Relaxed structures: ScN

The outermost plane of Sc on both faces of a (001) film of ScN was replaced by Al, Y or In. The film has 10 atoms in its cell. They relaxed, at the in-plane lattice that an earlier step gave it.

A (001) film of ScN, about 11 Å thick, relaxed in PBE:
10
Lattice="3.1891 0 0 0 3.1891 0 0 0 22.0252" pbc="T T F"
N 0 0 6.553
Sc 1.595 1.595 6.566
N 1.595 1.595 8.748
Sc 0 0 8.755
N 0 0 11.013
Sc 1.595 1.595 11.013
Sc 0 0 13.27
N 1.595 1.595 13.277
N 0 0 15.472
Sc 1.595 1.595 15.459

A (001) film of ScN, about 11 Å thick, with Al for the outermost Sc, relaxed in PBE:
10
Lattice="3.1891 0 0 0 3.1891 0 0 0 21.9192" pbc="T T F"
N 0 0 6.54
Al 1.595 1.595 6.682
Sc 0 0 8.687
N 1.595 1.595 8.677
N 0 0 10.96
Sc 1.595 1.595 10.96
Sc 0 0 13.232
N 1.595 1.595 13.242
Al 1.595 1.595 15.237
N 0 0 15.379

A (001) film of ScN, about 11 Å thick, with Y for the outermost Sc, relaxed in PBE:
10
Lattice="3.1891 0 0 0 3.1891 0 0 0 21.9192" pbc="T T F"
Y 1.595 1.595 6.336
N 0 0 6.458
Sc 0 0 8.714
N 1.595 1.595 8.708
N 0 0 10.96
Sc 1.595 1.595 10.96
Sc 0 0 13.206
N 1.595 1.595 13.211
N 0 0 15.462
Y 1.595 1.595 15.583

A (001) film of ScN, about 11 Å thick, with In for the outermost Sc, relaxed in PBE:
10
Lattice="3.1891 0 0 0 3.1891 0 0 0 21.9192" pbc="T T F"
In 1.595 1.595 6.337
N 0 0 6.364
Sc 0 0 8.693
N 1.595 1.595 8.728
N 0 0 10.96
Sc 1.595 1.595 10.96
Sc 0 0 13.226
N 1.595 1.595 13.192
N 0 0 15.555
In 1.595 1.595 15.582
